Relaxed structures: Ag2GeSiTe4

The amount of Sn in Ag2GeSiTe4 was varied, by putting it in place of one Si atom in cells of 48 and 32 atoms. In each cell the atoms and the lattice relaxed.

Ag2GeSiTe4 (Fmm2), relaxed in PBEsol:
{"group": "Fmm2", "cell": {"a": 8.255, "b": 9.771, "c": 11.725}, "sites": [["Ag", "8b", 0.25, 0.25, 0.499], ["Ge", "4a", 0, 0, 0.2296], ["Si", "4a", 0, 0, 0.7575], ["Te", "8c", 0, 0.2239, 0.6535], ["Te", "8d", 0.2487, 0, 0.8906]]}

Sn substituting for Si in Ag2GeSiTe4 (Fmm2), 16.7% Sn, relaxed in PBEsol:
{"group": "C2", "cell": {"a": 21.347, "b": 11.708, "c": 12.875, "beta": 116.85}, "sites": [["Ag", "4c", 0.0005, 0.6647, 0.752], ["Ag", "4c", 0.0013, 0.1716, 0.7565], ["Ag", "4c", 0.1658, 0.1671, 0.0846], ["Ag", "4c", 0.1665, 0.6658, 0.083], ["Ag", "4c", 0.1688, 0.1715, 0.5859], ["Ag", "4c", 0.169, 0.6659, 0.5862], ["Ge", "2a", 0, 0.4415, 0], ["Ge", "2b", 0, 0.4364, 0.5], ["Ge", "4c", 0.1683, 0.9334, 0.3282], ["Ge", "4c", 0.1704, 0.9345, 0.8415], ["Si", "2a", 0, 0.9085, 0], ["Si", "4c", 0.165, 0.4064, 0.8326], ["Si", "4c", 0.167, 0.4122, 0.3335], ["Sn", "2b", 0, 0.9165, 0.5], ["Te", "4c", 0.075, 0.0123, 0.9265], ["Te", "4c", 0.0818, 0.7733, 0.1633], ["Te", "4c", 0.0826, 0.024, 0.4157], ["Te", "4c", 0.0827, 0.2745, 0.6664], ["Te", "4c", 0.084, 0.2808, 0.1663], ["Te", "4c", 0.0903, 0.7705, 0.6807], ["Te", "4c", 0.092, 0.5104, 0.9094], ["Te", "4c", 0.0924, 0.5151, 0.4093], ["Te", "4c", 0.2409, 0.5107, 0.7618], ["Te", "4c", 0.2421, 0.5135, 0.2584], ["Te", "4c", 0.2471, 0.2717, 0.9951], ["Te", "4c", 0.2496, 0.278, 0.4979]]}

Sn substituting for Si in Ag2GeSiTe4 (Fmm2), 16.7% Sn, relaxed in r2SCAN:
{"group": "C2", "cell": {"a": 21.507, "b": 12.063, "c": 12.948, "beta": 117.17}, "sites": [["Ag", "4c", 0.0004, 0.6652, 0.7526], ["Ag", "4c", 0.0011, 0.1711, 0.7564], ["Ag", "4c", 0.1661, 0.6671, 0.0827], ["Ag", "4c", 0.1662, 0.167, 0.0851], ["Ag", "4c", 0.169, 0.6661, 0.586], ["Ag", "4c", 0.1692, 0.1721, 0.5863], ["Ge", "2a", 0, 0.4377, 0], ["Ge", "2b", 0, 0.4334, 0.5], ["Ge", "4c", 0.1684, 0.9328, 0.3292], ["Ge", "4c", 0.1704, 0.9318, 0.8412], ["Si", "2a", 0, 0.9088, 0], ["Si", "4c", 0.1648, 0.4063, 0.8326], ["Si", "4c", 0.1669, 0.4117, 0.3332], ["Sn", "2b", 0, 0.9154, 0.5], ["Te", "4c", 0.0739, 0.0111, 0.9282], ["Te", "4c", 0.0814, 0.0223, 0.4179], ["Te", "4c", 0.0818, 0.7769, 0.1633], ["Te", "4c", 0.0831, 0.2766, 0.6674], ["Te", "4c", 0.0845, 0.282, 0.1672], ["Te", "4c", 0.0897, 0.7726, 0.6798], ["Te", "4c", 0.0932, 0.5091, 0.9082], ["Te", "4c", 0.0938, 0.5136, 0.4076], ["Te", "4c", 0.2392, 0.5091, 0.7627], ["Te", "4c", 0.2403, 0.5126, 0.2592], ["Te", "4c", 0.2467, 0.2742, 0.9944], ["Te", "4c", 0.2494, 0.2805, 0.4972]]}

Sn substituting for Si in Ag2GeSiTe4 (Fmm2), 25% Sn, relaxed in PBEsol:
{"group": "Imm2", "cell": {"a": 9.68, "b": 17.855, "c": 10.787}, "sites": [["Ag", "8e", 0.223, 0.3722, 0.4944], ["Ag", "8e", 0.2258, 0.1236, 0.5102], ["Ge", "2a", 0, 0, 0.8375], ["Ge", "2b", 0, 0.5, 0.7488], ["Ge", "4d", 0, 0.245, 0.1942], ["Si", "2a", 0, 0, 0.2301], ["Si", "4d", 0, 0.2612, 0.7883], ["Sn", "2b", 0, 0.5, 0.1836], ["Te", "4c", 0.1928, 0, 0.6577], ["Te", "4c", 0.2374, 0, 0.1278], ["Te", "4d", 0, 0.1226, 0.3579], ["Te", "4d", 0, 0.1533, 0.9402], ["Te", "4d", 0, 0.3704, 0.3481], ["Te", "4d", 0, 0.3835, 0.9224], ["Te", "8e", 0.2091, 0.252, 0.6505]]}
